Relaxed structures: HfZrBi

Films of HfZrBi were cut with (001), (010) or (100) faces. Each has the bulk's composition, and bare surfaces. Indices refer to the conventional cell of the ordered crystal (Pnma). The in-plane lattice was held at the bulk's, and all atoms relaxed.

HfZrBi (Pnma), relaxed in PBEsol:
{"group": "Pnma", "cell": {"a": 7.464, "b": 3.884, "c": 9.451}, "sites": [["Bi", "4c", 0.21, 0.25, 0.6138], ["Hf", "4c", 0.1207, 0.25, 0.9234], ["Zr", "4c", 0.0792, 0.25, 0.2981]]}

The (001) surface of HfZrBi (Pnma), 14.2 Å film, relaxed in r2SCAN:
18
Lattice="7.5249 0 0 0 3.9438 0 0 0 25.7285" pbc="T T F"
Bi 2.151 2.958 6.631
Hf 6.685 2.958 6.63
Zr 4.385 0.986 7.714
Zr 0.584 0.986 8.504
Bi 5.964 2.958 9.483
Hf 2.842 2.958 9.683
Hf 4.655 0.986 11.236
Bi 1.555 0.986 11.518
Zr 6.91 2.958 12.48
Zr 3.148 2.958 13.249
Bi 5.317 0.986 14.21
Hf 0.893 0.986 14.493
Hf 6.605 2.958 16.045
Bi 2.202 2.958 16.245
Zr 4.347 0.986 17.225
Zr 0.622 0.986 18.014
Hf 2.922 2.958 19.099
Bi 5.913 2.958 19.097

The (001) surface of HfZrBi (Pnma), 14.2 Å film, relaxed in PBEsol:
18
Lattice="7.4642 0 0 0 3.8843 0 0 0 25.7285" pbc="T T F"
Bi 2.165 2.913 6.62
Hf 6.619 2.913 6.675
Zr 4.365 0.971 7.77
Zr 0.598 0.971 8.49
Bi 5.949 2.913 9.524
Hf 2.827 2.913 9.673
Hf 4.592 0.971 11.255
Bi 1.5 0.971 11.5
Zr 6.827 2.913 12.506
Zr 3.095 2.913 13.222
Bi 5.232 0.971 14.229
Hf 0.86 0.971 14.473
Hf 6.559 2.913 16.055
Bi 2.217 2.913 16.205
Zr 4.331 0.971 17.238
Zr 0.633 0.971 17.959
Hf 2.887 2.913 19.053
Bi 5.897 2.913 19.109

The (010) surface of HfZrBi (Pnma), 7.8 Å film, relaxed in r2SCAN:
24
Lattice="9.5007 0 0 0 7.5249 0 0 0 18.8259" pbc="T T F"
Bi 1.106 2.246 6.213
Bi 3.644 6.008 6.213
Hf 4.026 3.078 6.581
Hf 0.724 6.841 6.581
Zr 7.583 3.068 6.668
Zr 6.668 6.831 6.668
Zr 2.723 0.594 8.428
Bi 5.748 1.497 8.39
Zr 2.027 4.356 8.428
Bi 8.503 5.26 8.39
Hf 8.755 0.966 8.485
Hf 5.496 4.729 8.485
Hf 4.005 2.796 10.341
Hf 0.745 6.559 10.341
Bi 0.998 2.265 10.436
Zr 7.473 3.169 10.398
Bi 3.753 6.028 10.436
Zr 6.778 6.931 10.398
Zr 2.833 0.694 12.158
Hf 8.776 0.684 12.245
Hf 5.475 4.447 12.245
Zr 1.917 4.457 12.158
Bi 5.856 1.517 12.613
Bi 8.395 5.279 12.613

The (010) surface of HfZrBi (Pnma), 7.8 Å film, relaxed in PBEsol:
24
Lattice="9.4509 0 0 0 7.4642 0 0 0 18.8259" pbc="T T F"
Bi 1.077 2.246 6.264
Bi 3.648 5.978 6.264
Hf 4.003 3.036 6.609
Hf 0.723 6.768 6.609
Zr 7.506 3.032 6.705
Zr 6.67 6.764 6.705
Zr 2.686 0.598 8.437
Bi 5.696 1.453 8.412
Zr 2.039 4.331 8.437
Bi 8.481 5.185 8.412
Hf 8.698 0.943 8.491
Hf 5.479 4.675 8.491
Hf 3.972 2.789 10.335
Hf 0.753 6.521 10.335
Bi 0.97 2.279 10.414
Zr 7.411 3.134 10.389
Bi 3.755 6.011 10.414
Zr 6.765 6.866 10.389
Zr 2.781 0.7 12.121
Zr 1.945 4.433 12.121
Hf 8.728 0.696 12.217
Hf 5.448 4.428 12.217
Bi 5.802 1.486 12.562
Bi 8.374 5.218 12.562

The (100) surface of HfZrBi (Pnma), 11.2 Å film, relaxed in r2SCAN:
18
Lattice="3.9438 0 0 0 9.5007 0 0 0 23.0153" pbc="T T F"
Zr 0.986 2.886 6.759
Hf 0.986 8.715 7.01
Bi 0.986 5.851 7.235
Bi 2.958 1.07 8.052
Hf 2.958 4.037 8.699
Zr 2.958 7.597 9.052
Zr 0.986 1.878 10.267
Hf 0.986 5.484 10.47
Bi 0.986 8.421 11.262
Bi 2.958 3.671 11.753
Hf 2.958 0.734 12.545
Zr 2.958 6.628 12.749
Zr 0.986 2.847 13.963
Hf 0.986 8.787 14.317
Bi 0.986 5.82 14.963
Bi 2.958 1.1 15.78
Hf 2.958 3.965 16.006
Zr 2.958 7.636 16.257

The (100) surface of HfZrBi (Pnma), 11.2 Å film, relaxed in PBEsol:
18
Lattice="3.8843 0 0 0 9.4509 0 0 0 23.0153" pbc="T T F"
Zr 0.971 2.815 6.841
Hf 0.971 8.676 7.03
Bi 0.971 5.792 7.213
Bi 2.913 1.037 8.182
Hf 2.913 4.014 8.747
Zr 2.913 7.509 9.035
Zr 0.971 1.939 10.321
Hf 0.971 5.486 10.465
Bi 0.971 8.43 11.201
Bi 2.913 3.705 11.814
Hf 2.913 0.76 12.551
Zr 2.913 6.665 12.694
Zr 0.971 2.783 13.981
Hf 0.971 8.74 14.268
Bi 0.971 5.763 14.833
Bi 2.913 1.067 15.803
Hf 2.913 3.951 15.985
Zr 2.913 7.54 16.174
